Orthorhombic Ca2Zn4Si3Ge from first principles

Ca2Zn4Si3Ge was derived from CaZn2Si2 (I4/mmm) by replacing 25% of the Si by Ge in an ordered pattern.

How was it computed?
The geometry is from r2SCAN (500 eV cutoff) under symmetry constraints. Values from PBEsol and the machine-learned potential PET-MAD-S 1.6 follow a separate relaxation.

Computing times, on virtual CPUs of a shared AMD EPYC server
Method | k-points | One run
r2SCAN | 7×7×6 | 2 min on 1 CPU
PBEsol | 7×7×6 | 68 s on 1 CPU
PET-MAD-S 1.6 | n/a | under 1 s on 1 CPU
One run is the wall time to compute the 10-atom cell from scratch, at fixed geometry with those k-points, plus any analysis of its bands, orbitals and charges, which differs between methods.

The density of states is a broadened average over interpolated bands, and can be 20% or more from the value at the Fermi level itself.

Where are the atoms?
Orthorhombic, Amm2 (No. 38), with a = 5.961 Å, b = 5.963 Å, c = 10.233 Å
Ge 2a (0, 0, 0.6156)
Si 2b (1/2, 0, 0.1134), 2b (1/2, 0, 0.8840), 2a (0, 0, 0.3812)
Ca 2a (0, 0, 0.9984), 2b (1/2, 0, 0.5025)
Zn 8f (0.255, 0.245, 0.2512)

What does the calculation predict?
Property | Method and value
Formation energy (eV/atom) | r2SCAN gives −0.341, PBEsol gives −0.331, PET-MAD-S 1.6 gives −0.350
Volume per atom (Å³) | r2SCAN gives 18.19, PBEsol gives 17.84, PET-MAD-S 1.6 gives 18.15
Density of states within 0.4 eV of E_F (states/eV per atom) | r2SCAN gives 0.20, PBEsol gives 0.25

It has no band gap in r2SCAN.

What is known of its stability?
At 0 K, r2SCAN finds it unstable, with imaginary vibration at the zone centre (down to 41i cm⁻¹).